Relaxed structures: Sr2TiMnO6

One point defect at a time was put into Sr2TiMnO6: O vacancy (site 1 of 2); Ti vacancy; Mn-on-Ti antisite. The perfect cell has 40 atoms. Its lattice was held, and the atoms relaxed.

Sr2TiMnO6 (I4/m), spin-polarized, relaxed in LDA (Quantum ESPRESSO):
{"group": "I4/m", "cell": {"a": 5.363, "c": 7.584}, "sites": [["Mn", "2a", 0, 0, 0], ["O", "4e", 0, 0, 0.2459], ["O", "8h", 0.2437, 0.2481, 0], ["Sr", "4d", 0, 0.5, 0.25], ["Ti", "2b", 0, 0, 0.5]]}

A neutral O vacancy (site 1 of 2) in Sr2TiMnO6 (I4/m), 40-atom cell, spin-polarized, relaxed in LDA (Quantum ESPRESSO):
{"group": "I4mm", "cell": {"a": 7.585, "c": 15.169}, "sites": [["Mn", "2a", 0, 0, 0.4992], ["Mn", "2a", 0, 0, 0.9996], ["Mn", "4b", 0, 0.5, 0.2523], ["O", "2a", 0, 0, 0.1262], ["O", "2a", 0, 0, 0.378], ["O", "2a", 0, 0, 0.6233], ["O", "4b", 0, 0.5, 0.1275], ["O", "4b", 0, 0.5, 0.3734], ["O", "8d", 0, 0.2442, 0.9928], ["O", "8d", 0, 0.246, 0.5013], ["O", "8d", 0, 0.2491, 0.7568], ["O", "8d", 0, 0.2544, 0.2506], ["Sr", "8c", 0.2423, 0.2423, 0.3752], ["Sr", "8c", 0.2461, 0.2461, 0.1239], ["Ti", "2a", 0, 0, 0.2494], ["Ti", "2a", 0, 0, 0.7398], ["Ti", "4b", 0, 0.5, 0.4992]]}

A neutral Ti vacancy in Sr2TiMnO6 (I4/m), 40-atom cell, spin-polarized, relaxed in LDA (Quantum ESPRESSO):
{"group": "I4/m", "cell": {"a": 7.585, "c": 15.169}, "sites": [["Mn", "4c", 0, 0.5, 0], ["Mn", "4e", 0, 0, 0.2503], ["O", "4e", 0, 0, 0.1257], ["O", "4e", 0, 0, 0.3634], ["O", "8g", 0, 0.5, 0.1235], ["O", "8h", 0.002, 0.7287, 0.5], ["O", "8h", 0.0024, 0.7461, 0], ["O", "16i", 0.008, 0.2458, 0.2471], ["Sr", "16i", 0.2433, 0.2434, 0.3786], ["Ti", "2a", 0, 0, 0], ["Ti", "4d", 0, 0.5, 0.25]]}

A neutral Mn-on-Ti antisite in Sr2TiMnO6 (I4/m), 40-atom cell, spin-polarized, relaxed in LDA (Quantum ESPRESSO):
{"group": "I4/m", "cell": {"a": 7.585, "c": 15.169}, "sites": [["Mn", "2b", 0, 0, 0.5], ["Mn", "4c", 0, 0.5, 0], ["Mn", "4e", 0, 0, 0.2495], ["O", "4e", 0, 0, 0.1274], ["O", "4e", 0, 0, 0.3761], ["O", "8g", 0, 0.5, 0.1228], ["O", "8h", 0.0181, 0.7457, 0], ["O", "8h", 0.024, 0.7505, 0.5], ["O", "16i", 0.0092, 0.2457, 0.2504], ["Sr", "16i", 0.2473, 0.2477, 0.3752], ["Ti", "2a", 0, 0, 0], ["Ti", "4d", 0, 0.5, 0.25]]}
